Orthorhombic Ir3O8 from first principles

The starting structure is that of W3O8 (Cmmm), with W replaced by Ir.

How was it computed?
The geometry is from PBE (GPAW, 800 eV cutoff) under symmetry constraints. Values from the machine-learned potential MACE-MPA-0 follow a separate relaxation.

Computing times, on virtual CPUs of a shared server
Method | k-points | One run
PBE (GPAW) | 6×6×9 | 4 min on 8 CPUs
r2SCAN (VASP) | 6×6×9 | not given
MACE-MPA-0 | n/a | under 1 s on 1 CPU
One run is the wall time to compute the 11-atom cell from scratch, at fixed geometry with those k-points, plus any analysis of its bands, orbitals and charges, which differs between methods.

A machine-learned potential finds that this structure, once disturbed, distorts and gains at least 52 meV per atom. The density of states is a broadened average over interpolated bands, and can be 20% or more from the value at the Fermi level itself.

What does the calculation predict?
Property | Method and value
Formation energy (eV/atom) | PBE gives −0.444, MACE-MPA-0 gives −0.650
Volume per atom (Å³) | PBE gives 11.54, MACE-MPA-0 gives 11.43
Bulk modulus (GPa) | MACE-MPA-0 gives 243
Density of states within 0.4 eV of E_F (states/eV per atom) | PBE gives 0.71

It has no band gap in PBE, and the states at the Fermi level are mainly Ir d and O p. Local-orbital LDA in the program SIESTA disagrees on the formation energy, giving −0.876 eV/atom.

What is known of its stability?
At 0 K, MACE-MPA-0 finds it unstable, with imaginary vibration at the zone centre (down to 97i cm⁻¹).

Where are the atoms?
The crystal is orthorhombic (Cmmm). Its primitive cell in fractional coordinates:
a, b, c = 6.299, 6.299, 3.711 Å; α, β, γ = 90°, 90°, 120.42°
O 0.3341 0.0328 0
O 0.6659 0.9672 0
O 0.0328 0.3341 0
O 0.9672 0.6659 0
O 0.5 0.5 0
O 0 0 0.5
O 0.3152 0.6848 0.5
O 0.6848 0.3152 0.5
Ir 0.6707 0.3293 0
Ir 0.3293 0.6707 0
Ir 0 0 0